Relaxed structures: AgInSn

Films of AgInSn with (110) faces were cut to different thicknesses. Each has the bulk's composition, and bare surfaces. The in-plane lattice was held at the bulk's, and all atoms relaxed.

AgInSn (F-43m), relaxed in r2SCAN-L (VASP):
{"group": "F-43m", "cell": {"a": 6.725}, "sites": [["Ag", "4a", 0, 0, 0], ["In", "4c", 0.25, 0.25, 0.25], ["Sn", "4d", 0.25, 0.25, 0.75]]}

AgInSn (F-43m), relaxed in WC (SIESTA):
{"group": "F-43m", "cell": {"a": 6.658}, "sites": [["Ag", "4a", 0, 0, 0], ["In", "4c", 0.25, 0.25, 0.25], ["Sn", "4d", 0.25, 0.25, 0.75]]}

The (110) surface of AgInSn (F-43m), 4.7 Å film, relaxed in r2SCAN (VASP):
6
Lattice="6.6637 0 0 0 4.712 0 0 0 15.3372" pbc="T T F"
Sn 1.628 0 6.531
In 5.039 0 6.548
Ag 3.329 2.356 6.455
In 1.707 2.356 8.79
Sn 4.96 2.356 8.807
Ag 6.661 0 8.882

The (110) surface of AgInSn (F-43m), 4.7 Å film, relaxed in PBEsol (VASP):
6
Lattice="6.6105 0 0 0 4.6743 0 0 0 15.3372" pbc="T T F"
Sn 1.628 0 6.535
In 4.986 0 6.546
Ag 3.302 2.337 6.476
In 1.681 2.337 8.792
Sn 4.933 2.337 8.802
Ag 6.607 0 8.861

The (110) surface of AgInSn (F-43m), 4.7 Å film, relaxed in WC (SIESTA):
6
Lattice="6.6578 0 0 0 4.7078 0 0 0 15.3372" pbc="T T F"
Ag 3.325 2.354 6.435
Sn 1.623 0 6.525
In 5.038 0 6.534
In 1.709 2.354 8.803
Sn 4.952 2.354 8.812
Ag 6.654 0 8.902

The (110) surface of AgInSn (F-43m), 7.0 Å film, relaxed in r2SCAN (VASP):
9
Lattice="6.6637 0 0 0 4.712 0 0 0 17.6743" pbc="T T F"
Sn 1.676 0 6.43
In 5.015 0 6.454
Ag 3.296 2.356 6.607
Ag 0.041 0 8.837
In 1.581 2.356 8.837
Sn 5.057 2.356 8.837
Ag 3.296 2.356 11.067
Sn 1.676 0 11.244
In 5.015 0 11.221

The (110) surface of AgInSn (F-43m), 7.0 Å film, relaxed in PBEsol (VASP):
9
Lattice="6.6105 0 0 0 4.6743 0 0 0 17.6743" pbc="T T F"
Sn 1.672 0 6.471
In 4.965 0 6.466
Ag 3.277 2.337 6.602
Ag 0.025 0 8.837
In 1.588 2.337 8.837
Sn 4.999 2.337 8.837
Ag 3.277 2.337 11.072
Sn 1.672 0 11.204
In 4.965 0 11.209

The (110) surface of AgInSn (F-43m), 7.0 Å film, relaxed in WC (SIESTA):
9
Lattice="6.6578 0 0 0 4.7078 0 0 0 17.6743" pbc="T T F"
In 5.018 0 6.425
Sn 1.673 0 6.451
Ag 3.303 2.354 6.564
Ag 0.015 0 8.837
In 1.602 2.354 8.837
Sn 5.026 2.354 8.837
Ag 3.303 2.354 11.11
Sn 1.673 0 11.223
In 5.018 0 11.249

The (110) surface of AgInSn (F-43m), 9.3 Å film, relaxed in r2SCAN (VASP):
12
Lattice="6.6637 0 0 0 4.712 0 0 0 20.0115" pbc="T T F"
In 5.096 0 6.418
Sn 1.579 0 6.533
Ag 3.322 2.356 6.527
Sn 5.064 2.356 8.748
In 1.601 2.356 8.752
Ag 6.66 0 9.011
Ag 3.329 2.356 11
Sn 1.733 0 11.264
In 4.933 0 11.259
Ag 6.654 0 13.484
Sn 4.911 2.356 13.478
In 1.764 2.356 13.593

The (110) surface of AgInSn (F-43m), 9.3 Å film, relaxed in PBEsol (VASP):
12
Lattice="6.6105 0 0 0 4.6743 0 0 0 20.0115" pbc="T T F"
In 5.031 0 6.442
Sn 1.583 0 6.55
Ag 3.288 2.337 6.555
In 1.602 2.337 8.787
Sn 5.018 2.337 8.766
Ag 0.003 0 8.992
Ag 3.309 2.337 11.02
Sn 1.713 0 11.246
In 4.907 0 11.225
Ag 6.593 0 13.456
Sn 4.889 2.337 13.462
In 1.726 2.337 13.57

The (110) surface of AgInSn (F-43m), 9.3 Å film, relaxed in WC (SIESTA):
12
Lattice="6.6578 0 0 0 4.7078 0 0 0 20.0115" pbc="T T F"
In 5.079 0 6.411
Sn 1.585 0 6.527
Ag 3.314 2.354 6.504
In 1.615 2.354 8.771
Sn 5.051 2.354 8.751
Ag 0 0 8.988
Ag 3.329 2.354 11.023
In 4.944 0 11.241
Sn 1.722 0 11.261
Ag 6.643 0 13.508
Sn 4.913 2.354 13.485
In 1.75 2.354 13.601

The (110) surface of AgInSn (F-43m), 11.7 Å film, relaxed in r2SCAN (VASP):
15
Lattice="6.6637 0 0 0 4.712 0 0 0 22.3487" pbc="T T F"
Sn 1.593 0 6.445
In 5.076 0 6.381
Ag 3.302 2.356 6.566
In 1.628 2.356 8.82
Sn 5.031 2.356 8.825
Ag 0.015 0 8.894
Sn 1.707 0 11.174
In 4.983 0 11.174
Ag 3.335 2.356 11.174
Ag 0.015 0 13.455
In 1.628 2.356 13.528
Sn 5.031 2.356 13.524
Ag 3.302 2.356 15.783
Sn 1.593 0 15.903
In 5.076 0 15.968

The (110) surface of AgInSn (F-43m), 11.7 Å film, relaxed in PBEsol (VASP):
15
Lattice="6.6105 0 0 0 4.6743 0 0 0 22.3487" pbc="T T F"
In 5.014 0 6.424
Sn 1.599 0 6.483
Ag 3.277 2.337 6.586
In 1.627 2.337 8.843
Sn 4.981 2.337 8.845
Ag 0.014 0 8.897
Sn 1.687 0 11.174
In 4.949 0 11.174
Ag 3.31 2.337 11.174
Ag 0.014 0 13.452
In 1.627 2.337 13.505
Sn 4.981 2.337 13.504
Ag 3.277 2.337 15.763
Sn 1.599 0 15.866
In 5.014 0 15.925

The (110) surface of AgInSn (F-43m), 11.7 Å film, relaxed in WC (SIESTA):
15
Lattice="6.6578 0 0 0 4.7078 0 0 0 22.3487" pbc="T T F"
Sn 1.603 0 6.444
In 5.062 0 6.378
Ag 3.304 2.354 6.529
In 1.641 2.354 8.821
Sn 5.012 2.354 8.825
Ag 0.011 0 8.881
Sn 1.7 0 11.174
In 4.979 0 11.174
Ag 3.33 2.354 11.174
Ag 0.011 0 13.468
In 1.641 2.354 13.528
Sn 5.012 2.354 13.524
Ag 3.304 2.354 15.819
Sn 1.603 0 15.904
In 5.062 0 15.97
